Relaxed structures: CoV2Se4

A uniaxial stress strained CoV2Se4 along [100]. Positive strain is tensile. Indices refer to the conventional cell of the ordered crystal (C2/m). The atoms and the rest of the lattice relaxed, so that the only stress is the imposed one.

CoV2Se4 (C2/m), relaxed in PBEsol (GPAW):
{"group": "C2/m", "cell": {"a": 12.484, "b": 3.336, "c": 6.03, "beta": 116.24}, "sites": [["Co", "2a", 0, 0, 0], ["Se", "4i", 0.0997, 0, 0.4388], ["Se", "4i", 0.136, 0.5, 0.9749], ["V", "4i", 0.242, 0.5, 0.6843]]}

CoV2Se4 (C2/m), relaxed in LDA (SIESTA):
{"group": "C2/m", "cell": {"a": 12.509, "b": 3.312, "c": 5.978, "beta": 116.04}, "sites": [["Co", "2a", 0, 0, 0], ["Se", "4i", 0.0997, 0, 0.4396], ["Se", "4i", 0.1355, 0.5, 0.9744], ["V", "4i", 0.242, 0.5, 0.6838]]}

CoV2Se4 (C2/m), -1% uniaxial strain along [100], relaxed in r2SCAN (VASP):
{"group": "C2/m", "cell": {"a": 12.605, "b": 3.395, "c": 6.1, "beta": 116.37}, "sites": [["Co", "2a", 0, 0, 0], ["Se", "4i", 0.1021, 0, 0.4404], ["Se", "4i", 0.1351, 0.5, 0.9784], ["V", "4i", 0.2416, 0.5, 0.6807]]}

CoV2Se4 (C2/m), -1% uniaxial strain along [100], relaxed in PBEsol (GPAW):
{"group": "C2/m", "cell": {"a": 12.359, "b": 3.347, "c": 6.035, "beta": 116.11}, "sites": [["Co", "2a", 0, 0, 0], ["Se", "4i", 0.0991, 0, 0.4386], ["Se", "4i", 0.1362, 0.5, 0.9756], ["V", "4i", 0.2414, 0.5, 0.6842]]}

CoV2Se4 (C2/m), -1% uniaxial strain along [100], relaxed in LDA (SIESTA):
{"group": "C2/m", "cell": {"a": 12.382, "b": 3.324, "c": 5.982, "beta": 115.93}, "sites": [["Co", "2a", 0, 0, 0], ["Se", "4i", 0.0994, 0, 0.4394], ["Se", "4i", 0.1356, 0.5, 0.975], ["V", "4i", 0.2414, 0.5, 0.684]]}

CoV2Se4 (C2/m), +1% uniaxial strain along [100], relaxed in r2SCAN (VASP):
{"group": "C2/m", "cell": {"a": 12.86, "b": 3.379, "c": 6.108, "beta": 116.88}, "sites": [["Co", "2a", 0, 0, 0], ["Se", "4i", 0.1032, 0, 0.4413], ["Se", "4i", 0.1345, 0.5, 0.9778], ["V", "4i", 0.2434, 0.5, 0.6801]]}

CoV2Se4 (C2/m), +1% uniaxial strain along [100], relaxed in PBEsol (GPAW):
{"group": "C2/m", "cell": {"a": 12.609, "b": 3.325, "c": 6.028, "beta": 116.38}, "sites": [["Co", "2a", 0, 0, 0], ["Se", "4i", 0.1002, 0, 0.439], ["Se", "4i", 0.1358, 0.5, 0.9743], ["V", "4i", 0.2426, 0.5, 0.6843]]}

CoV2Se4 (C2/m), +1% uniaxial strain along [100], relaxed in LDA (SIESTA):
{"group": "C2/m", "cell": {"a": 12.633, "b": 3.3, "c": 5.973, "beta": 116.13}, "sites": [["Co", "2a", 0, 0, 0], ["Se", "4i", 0.1001, 0, 0.4396], ["Se", "4i", 0.1354, 0.5, 0.974], ["V", "4i", 0.2425, 0.5, 0.6833]]}

CoV2Se4 (C2/m), +2% uniaxial strain along [100], relaxed in r2SCAN (VASP):
{"group": "C2/m", "cell": {"a": 12.987, "b": 3.371, "c": 6.119, "beta": 117.22}, "sites": [["Co", "2a", 0, 0, 0], ["Se", "4i", 0.1038, 0, 0.4418], ["Se", "4i", 0.1341, 0.5, 0.9775], ["V", "4i", 0.2445, 0.5, 0.6798]]}

CoV2Se4 (C2/m), +2% uniaxial strain along [100], relaxed in PBEsol (GPAW):
{"group": "C2/m", "cell": {"a": 12.734, "b": 3.314, "c": 6.027, "beta": 116.53}, "sites": [["Co", "2a", 0, 0, 0], ["Se", "4i", 0.1008, 0, 0.4391], ["Se", "4i", 0.1355, 0.5, 0.9737], ["V", "4i", 0.2433, 0.5, 0.6843]]}

CoV2Se4 (C2/m), +2% uniaxial strain along [100], relaxed in LDA (SIESTA):
{"group": "C2/m", "cell": {"a": 12.758, "b": 3.288, "c": 5.968, "beta": 116.23}, "sites": [["Co", "2a", 0, 0, 0], ["Se", "4i", 0.1005, 0, 0.4397], ["Se", "4i", 0.1353, 0.5, 0.9734], ["V", "4i", 0.2431, 0.5, 0.6831]]}

CoV2Se4 (C2/m), +2% uniaxial strain along [100], other dimensions held, relaxed in r2SCAN (VASP):
{"group": "C2/m", "cell": {"a": 12.987, "b": 3.387, "c": 6.128, "beta": 117.06}, "sites": [["Co", "2a", 0, 0, 0], ["Se", "4i", 0.1041, 0, 0.442], ["Se", "4i", 0.1342, 0.5, 0.9782], ["V", "4i", 0.2442, 0.5, 0.6798]]}

CoV2Se4 (C2/m), +2% uniaxial strain along [100], other dimensions held, relaxed in PBEsol (GPAW):
{"group": "C2/m", "cell": {"a": 12.734, "b": 3.336, "c": 6.054, "beta": 116.7}, "sites": [["Co", "2a", 0, 0, 0], ["Se", "4i", 0.1012, 0, 0.4391], ["Se", "4i", 0.1355, 0.5, 0.9743], ["V", "4i", 0.2433, 0.5, 0.6843]]}

CoV2Se4 (C2/m), +2% uniaxial strain along [100], other dimensions held, relaxed in LDA (SIESTA):
{"group": "C2/m", "cell": {"a": 12.758, "b": 3.312, "c": 6.002, "beta": 116.5}, "sites": [["Co", "2a", 0, 0, 0], ["Se", "4i", 0.1009, 0, 0.4399], ["Se", "4i", 0.1352, 0.5, 0.974], ["V", "4i", 0.2432, 0.5, 0.6833]]}
